Crystal record: Pb3Nb2SnO9 (Pm)

This crystal was modelled from Pb3Ti2SnO9 (Pm; itself made from PbTiO3 by substitution) by replacing Ti by Nb.

We optimised the atoms and lattice with plane-wave r2SCAN in VASP, keeping the symmetry. We then ran the hybrid HSE06 (VASP) on the result. For comparison we relaxed it with PBEsol (VASP).

Computing times, on virtual CPUs of a shared Intel Xeon server
Method | k-points | One run
r2SCAN (VASP) | 5×7×3 | 4.9 min on 6 CPUs
PBEsol (VASP) | 5×7×3 | 4.7 min on 2 CPUs
rSCAN (VASP) | 5×7×3 | 3.9 min on 12 CPUs
HSE06 (VASP) | 3×4×2 | 11 min on 16 CPUs
One run is the wall time to compute the 15-atom cell from scratch, at fixed geometry with those k-points, plus any analysis of its bands, orbitals and charges, which differs between methods.

An atom moved by 0.9 Å as the cell relaxed, so its bonds may not be those that it was built with. Spin-orbit coupling is left out of the properties listed below, though the crystal holds Pb.

Property | r2SCAN | HSE06 | PBEsol
Band gap (eV) | 2.27 | 2.89 | 1.87
Formation energy (eV/atom) | −2.087 | n/a | −1.951
Volume per atom (Å³) | 15.62 | n/a | 15.15

In r2SCAN the gap is indirect; the valence edge is mainly O p and Sn s; the conduction edge is mainly Nb d. The machine-learned potential SevenNet-0 has no result, as it relaxes the parent to another structure.

The crystal is monoclinic (Pm). Its primitive cell in extended XYZ format, in Å:
15
Lattice="6.0693 0 0.3411 0 3.8729 0 -2.0821 0 9.8525" pbc="T T T"
O -0.043 0 2.911
O 1.209 1.936 1.041
O 2.659 1.936 6.063
O 4.34 0 7.156
O -0.761 1.936 4.931
O -0.223 1.936 8.007
O 0.873 0 9.565
O 2.742 1.936 8.785
O 4.013 1.936 1.546
Nb 3.913 1.936 7.388
Nb 0.733 1.936 9.985
Sn 0.902 1.936 3.563
Pb 5.653 0 0.969
Pb 4.032 0 4.488
Pb 0.735 0 6.985

Sn has 4 O at 2.15 to 2.54 Å.